Triclinic PbSnGePAs from first principles

This crystal was built from CdSnGePAs (P1) by replacing Cd by Pb.

The geometry is from r2SCAN (500 eV cutoff). Values from the hybrid HSE06, PBEsol and the machine-learned potential PET-MAD-S 1.6 follow a separate relaxation.

Computing times, on virtual CPUs of a shared AMD EPYC server
Method | k-points | One run
r2SCAN | 10×8×6 | 3.8 min on 1 CPU
PBEsol | 10×8×6 | 2.1 min on 1 CPU
r2SCAN+rVV10 | 10×8×6 | 2.7 min on 1 CPU
HSE06 | 8×7×5 | 2.1 min on 4 CPUs
PET-MAD-S 1.6 | n/a | under 1 s on 1 CPU
One run is the wall time to compute the 5-atom cell from scratch, at fixed geometry with those k-points, plus any analysis of its bands, orbitals and charges, which differs between methods.

The cell's proportions changed by 36% as it relaxed. To within 0.02 Å, the relaxed crystal has the higher symmetry Cm. In a test of crystals so near a higher symmetry, about one in twenty had stopped over 1 meV per atom short of its minimum. The formation energy's elemental references include orthorhombic P. HSE06 tends to make a metal's bands too wide and its moments too large, so a GGA is often nearer to measurement. The density of states is a broadened average over interpolated bands, and can be 20% or more from the value at the Fermi level itself.

The crystal is triclinic (P1). Its primitive cell in POSCAR format:
PbSnGePAs
1.0
3.8478 0.0461 -0.5587
-0.0567 5.1631 0.0164
-0.9397 -2.5628 6.8775
P Ge As Pb Sn
1 1 1 1 1
Direct
0.8542 0.5 0.7015
0.3535 0.208 0.6996
0.1794 0.8689 0.3522
0.003 0.0522 0.9992
0.6745 0.5131 0.3421

Property | r2SCAN | HSE06 | PBEsol | PET-MAD-S 1.6
Formation energy (eV/atom) | 0.026 | 0.054 | 0.047 | 0.034
Volume per atom (Å³) | 26.80 | 26.67 | 25.92 | 26.95
Bulk modulus (GPa) | 47 | n/a | 47 | 45
Density of states at E_F (states/eV per atom) | 0.16 | 0.11 | 0.20 | n/a
Shear modulus (GPa) | 13 | n/a | 12 | 13
Debye temperature from elasticity (K) | 161 | n/a | 155 | 161
Highest phonon at Γ (cm⁻¹) | n/a | 311 | 293 | 311

It has no band gap in r2SCAN. It has none in HSE06 either.

At 0 K, PBEsol finds no imaginary vibration at the zone centre. In r2SCAN it is unstable against its elements.